Relaxed structures: Ba4AgZn

The amount of Pd in Ba4AgZn was varied, by putting it in place of one Ag atom in cells of 54 and 24 atoms. In each cell the atoms and the lattice relaxed.

Ba4AgZn (P4/mmm), relaxed in PBEsol:
{"group": "P4/mmm", "cell": {"a": 4.056, "c": 14.646}, "sites": [["Ag", "1a", 0, 0, 0], ["Ba", "2g", 0, 0, 0.3733], ["Ba", "2h", 0.5, 0.5, 0.1289], ["Zn", "1d", 0.5, 0.5, 0.5]]}

Ba4AgZn (P4/mmm), relaxed in r2SCAN+SOC:
{"group": "P4/mmm", "cell": {"a": 4.142, "c": 15.309}, "sites": [["Ag", "1a", 0, 0, 0], ["Ba", "2g", 0, 0, 0.3755], ["Ba", "2h", 0.5, 0.5, 0.1266], ["Zn", "1d", 0.5, 0.5, 0.5]]}

Ba4AgZn (P4/mmm), relaxed in HSE06:
{"group": "P4/mmm", "cell": {"a": 4.197, "c": 15.349}, "sites": [["Ag", "1a", 0, 0, 0], ["Ba", "2g", 0, 0, 0.3735], ["Ba", "2h", 0.5, 0.5, 0.1291], ["Zn", "1d", 0.5, 0.5, 0.5]]}

Ba4AgZn (P4/mmm), relaxed in HISS:
{"group": "P4/mmm", "cell": {"a": 4.207, "c": 15.396}, "sites": [["Ag", "1a", 0, 0, 0], ["Ba", "2g", 0, 0, 0.3739], ["Ba", "2h", 0.5, 0.5, 0.1296], ["Zn", "1d", 0.5, 0.5, 0.5]]}

Pd substituting for Ag in Ba4AgZn (P4/mmm), 11.1% Pd, relaxed in r2SCAN:
{"group": "P4/mmm", "cell": {"a": 12.439, "c": 15.175}, "sites": [["Ag", "4j", 0.3318, 0.3318, 0], ["Ag", "4l", 0, 0.3378, 0], ["Ba", "2g", 0, 0, 0.3761], ["Ba", "2h", 0.5, 0.5, 0.1261], ["Ba", "8r", 0.1619, 0.1619, 0.1241], ["Ba", "8r", 0.333, 0.333, 0.3749], ["Ba", "8s", 0, 0.3331, 0.3749], ["Ba", "8t", 0.1676, 0.5, 0.1273], ["Pd", "1a", 0, 0, 0], ["Zn", "1d", 0.5, 0.5, 0.5], ["Zn", "4k", 0.1666, 0.1666, 0.5], ["Zn", "4o", 0.1668, 0.5, 0.5]]}

Pd substituting for Ag in Ba4AgZn (P4/mmm), 11.1% Pd, relaxed in PBEsol:
{"group": "P4/mmm", "cell": {"a": 12.158, "c": 14.59}, "sites": [["Ag", "4j", 0.3316, 0.3316, 0], ["Ag", "4l", 0, 0.338, 0], ["Ba", "2g", 0, 0, 0.374], ["Ba", "2h", 0.5, 0.5, 0.1278], ["Ba", "8r", 0.1618, 0.1618, 0.126], ["Ba", "8r", 0.333, 0.333, 0.3727], ["Ba", "8s", 0, 0.3332, 0.3727], ["Ba", "8t", 0.1677, 0.5, 0.1292], ["Pd", "1a", 0, 0, 0], ["Zn", "1d", 0.5, 0.5, 0.5], ["Zn", "4k", 0.1666, 0.1666, 0.5], ["Zn", "4o", 0.1668, 0.5, 0.5]]}

Pd substituting for Ag in Ba4AgZn (P4/mmm), 11.1% Pd, relaxed in HSE06:
{"group": "P4/mmm", "cell": {"a": 12.609, "c": 15.218}, "sites": [["Ag", "4j", 0.3318, 0.3318, 0], ["Ag", "4l", 0, 0.3375, 0], ["Ba", "2g", 0, 0, 0.3739], ["Ba", "2h", 0.5, 0.5, 0.1283], ["Ba", "8r", 0.1619, 0.1619, 0.126], ["Ba", "8r", 0.333, 0.333, 0.3728], ["Ba", "8s", 0, 0.333, 0.3728], ["Ba", "8t", 0.1673, 0.5, 0.1293], ["Pd", "1a", 0, 0, 0], ["Zn", "1d", 0.5, 0.5, 0.5], ["Zn", "4k", 0.1666, 0.1666, 0.5], ["Zn", "4o", 0.1666, 0.5, 0.5]]}

Pd substituting for Ag in Ba4AgZn (P4/mmm), 25% Pd, relaxed in r2SCAN:
{"group": "I4/mmm", "cell": {"a": 8.246, "c": 30.455}, "sites": [["Ag", "2b", 0, 0, 0.5], ["Ag", "4c", 0, 0.5, 0], ["Ba", "4e", 0, 0, 0.1886], ["Ba", "4e", 0, 0, 0.3134], ["Ba", "8g", 0, 0.5, 0.1873], ["Ba", "16m", 0.2445, 0.2445, 0.0622], ["Pd", "2a", 0, 0, 0], ["Zn", "8f", 0.25, 0.25, 0.25]]}

Pd substituting for Ag in Ba4AgZn (P4/mmm), 25% Pd, relaxed in PBEsol:
{"group": "I4/mmm", "cell": {"a": 8.071, "c": 29.174}, "sites": [["Ag", "2b", 0, 0, 0.5], ["Ag", "4c", 0, 0.5, 0], ["Ba", "4e", 0, 0, 0.1873], ["Ba", "4e", 0, 0, 0.3144], ["Ba", "8g", 0, 0.5, 0.1863], ["Ba", "16m", 0.2443, 0.2443, 0.0632], ["Pd", "2a", 0, 0, 0], ["Zn", "8f", 0.25, 0.25, 0.25]]}

Pd substituting for Ag in Ba4AgZn (P4/mmm), 25% Pd, relaxed in r2SCAN+SOC:
{"group": "I4/mmm", "cell": {"a": 8.242, "c": 30.459}, "sites": [["Ag", "2b", 0, 0, 0.5], ["Ag", "4c", 0, 0.5, 0], ["Ba", "4e", 0, 0, 0.1886], ["Ba", "4e", 0, 0, 0.3134], ["Ba", "8g", 0, 0.5, 0.1873], ["Ba", "16m", 0.2445, 0.2445, 0.0622], ["Pd", "2a", 0, 0, 0], ["Zn", "8f", 0.25, 0.25, 0.25]]}

Pd substituting for Ag in Ba4AgZn (P4/mmm), 25% Pd, relaxed in HSE06:
{"group": "I4/mmm", "cell": {"a": 8.344, "c": 30.568}, "sites": [["Ag", "2b", 0, 0, 0.5], ["Ag", "4c", 0, 0.5, 0], ["Ba", "4e", 0, 0, 0.1876], ["Ba", "4e", 0, 0, 0.3143], ["Ba", "8g", 0, 0.5, 0.1863], ["Ba", "16m", 0.2443, 0.2443, 0.0632], ["Pd", "2a", 0, 0, 0], ["Zn", "8f", 0.25, 0.25, 0.25]]}

Pd substituting for Ag in Ba4AgZn (P4/mmm), 25% Pd, relaxed in HISS:
{"group": "I4/mmm", "cell": {"a": 8.364, "c": 30.668}, "sites": [["Ag", "2b", 0, 0, 0.5], ["Ag", "4c", 0, 0.5, 0], ["Ba", "4e", 0, 0, 0.1877], ["Ba", "4e", 0, 0, 0.3143], ["Ba", "8g", 0, 0.5, 0.1865], ["Ba", "16m", 0.2445, 0.2445, 0.0634], ["Pd", "2a", 0, 0, 0], ["Zn", "8f", 0.25, 0.25, 0.25]]}
